Monoclinic Re2MoS3Se2Te from first principles

Re2MoS3Se2Te was derived from Mo3S3Se2Te (Cm; itself made from MoS2 by substitution) by replacing 66.7% of the Mo by Re in an ordered pattern.

Our DFT code relaxed the cell in r2SCAN+D3(BJ), with our DFT code's soft PAW datasets, plane waves to 500 eV, Gaussian smearing of 0.1 eV. That geometry also served for G0W0@r2SCAN (VASP).

Computing times, on virtual CPUs of a shared AMD EPYC server
Method | k-points | One run
r2SCAN+D3(BJ) (our DFT code) | 10×5×10 | 2.2 min on 2 CPUs
r2SCAN+rVV10 (our DFT code) | 10×5×10 | 94 s on 2 CPUs
HSEsol (our DFT code) | 6×3×6 | 2 min on 2 CPUs
HSE06+D3(BJ) (our DFT code) | 10×5×10 | 81 s on 12 CPUs
G0W0@r2SCAN (VASP) | 4×2×4 | not given
evGW0@r2SCAN (VASP) | 4×2×4 | not given
One run is the wall time to compute the 9-atom cell from scratch, at fixed geometry with those k-points, plus any analysis of its bands, orbitals and charges, which differs between methods.

The G0W0@r2SCAN k-mesh misses a band edge, which was reached by a step of 0.09 eV along the r2SCAN+D3(BJ) bands. Spin-orbit coupling is left out of the properties listed below, though the crystal holds Re and Te. The formation energy's elemental references include the S8 molecule.

Property | Method and value
Band gap (eV) | r2SCAN+D3(BJ) gives 0.26, G0W0@r2SCAN gives 0.43
Formation energy (eV/atom) | r2SCAN+D3(BJ) gives −0.481
Volume per atom (Å³) | r2SCAN+D3(BJ) gives 20.25

The self-consistent evGW0@r2SCAN in the program VASP gives a band gap of 0.43 eV. The hybrid HSE06+D3(BJ) in our DFT code disagrees on the volume per atom, giving 18.74 Å³. The hybrid HSEsol in our DFT code disagrees on the band gap, giving 0.68 eV.

At 0 K, r2SCAN+D3(BJ) finds no imaginary vibration at the zone centre.

The crystal is monoclinic, Cm (No. 8), with a = 17.649 Å, b = 3.176 Å, c = 6.764 Å, β = 106.0°. Its sites are S 2a (0.7988, 0, 0.233), 2a (0.1424, 0, 0.249), 2a (0.0862, 0, 0.763); Se 2a (0.4664, 0, 0.240), 2a (0.4212, 0, 0.783); Re 2a (0.0187, 0, 0.014), 2a (0.3223, 0, 0.005); Mo 2a (0.6662, 0, 0.003); Te 2a (0.7436, 0, 0.705).